Crystal record: Cs2Ag2CrO4 (C2/m)

The starting structure is that of Cs2Na2IrO4 (C2/m), with Ir replaced by Cr, and Na replaced by Ag.

Method
VASP relaxed the atoms and the lattice in PBE+U, with PBE PAW potentials (O, Cr_pv, Ag, Cs_sv), a 520 eV cutoff, Gaussian smearing of 0.05 eV, U = 3.7 eV on Cr d and 5×5×2 k-points along the computed cell's own vectors. r2SCAN was run once at that geometry, with no U, from the same starting spins. Its potential for Cr has the 3p shell in the core. The spins are collinear and spin–orbit coupling is left out, so no moment has an orbital part. An atom's moment is the part within a sphere round it, so the atoms' moments needn't add up to the cell's. In a test, such moments on V to Ni lay typically 0.2 to 0.4 μB from measured ordered moments. In a test, a search of spin orders like the one below ended with antiparallel spins for three in four known antiferromagnets, and with parallel ones for seven in eight ferromagnets.

Computing times, on virtual CPUs of a shared Intel Xeon server
Method | k-points | Work | Runs | Total CPU time
PBE+U (VASP) | 5×5×2 | 1 cell of 18 atoms, relaxed | 7 | 6.7 h
r2SCAN (VASP) | 5×5×2 | 1 cell of 18 atoms, fixed geometry | 1 | 1.9 h
A total includes any relaxation, mostly from another method's geometry, and further runs for band edges, spin states, other properties or references, whose cells and meshes can differ.

A machine-learned potential finds that the relaxed structure, once disturbed, distorts and gains about 218 meV per atom or more. The atoms moved far, or the cell changed much in shape, as it relaxed. So its bonds may not be those of the starting structure. In a metal, r2SCAN tends to overstate moments. The PBE+U formation energy is against the pure elements, each relaxed by the same method but with no U on Cr. It includes the fitted corrections of Wang et al. (2021) that the Materials Project uses: −0.687 eV for each O and −1.999 eV for each Cr. In a test on known compounds, such values lay typically 0.05 eV per atom from measured enthalpies, and over 0.18 in one case of ten. It doesn't show whether the crystal is stable against other compounds.

Results
Property | Method and value
Net spin moment of the 18-atom cell | PBE+U gives 4.18 μB, r2SCAN gives 4.00 μB
Formation energy | PBE+U gives −1.122 eV/atom
Volume | PBE+U gives 19.80 Å³ per atom

In PBE+U the state given has parallel spins, and no gap or one of under 0.1 eV. Its spins started with sizes of 4 μB on Cr. The crystal was first relaxed from a start with parallel spins, and one other pattern of signs was then tried at that geometry. The first state is the one given. The other had antiparallel spins that don't cancel, with a net moment of 0.42 μB for this cell, and lay 13 meV per atom of Cr above it. An order that wasn't tried may lie lower. The relaxation kept the symmetry of the atoms and their starting spins. Any distortions of under 0.02 Å were then averaged out.

Structure
The crystal is monoclinic (C2/m). Its 18-atom cell in fractional coordinates:
a, b, c = 6.355, 6.355, 10.99 Å; α, β, γ = 96.45°, 96.45°, 54.02°
O 0.616 0.1557 0.4301
O 0.8443 0.384 0.5699
O 0.1389 0.1389 0.947
O 0.0825 0.0825 0.1711
O 0.384 0.8443 0.5699
O 0.8611 0.8611 0.053
O 0.9175 0.9175 0.8289
O 0.1557 0.616 0.4301
Cr 0 0 0
Cr 0.5 0.5 0.5
Ag 0.0131 0.0131 0.6749
Ag 0.2196 0.2196 0.4655
Ag 0.9869 0.9869 0.3251
Ag 0.7804 0.7804 0.5345
Cs 0.3364 0.3364 0.1505
Cs 0.6636 0.6636 0.8495
Cs 0.3287 0.3287 0.7668
Cs 0.6713 0.6713 0.2332

Spin moments in μB, in the same order of atoms:
PBE+U: −0.16 −0.16 −0.20 −0.02 −0.16 −0.20 −0.02 −0.16 2.24 2.98 −0.04 −0.08 −0.04 −0.08 0.00 0.00 0.01 0.01
r2SCAN: −0.20 −0.20 −0.21 0.00 −0.20 −0.21 0.00 −0.20 2.11 2.96 −0.04 −0.08 −0.04 −0.08 0.00 0.00 0.01 0.01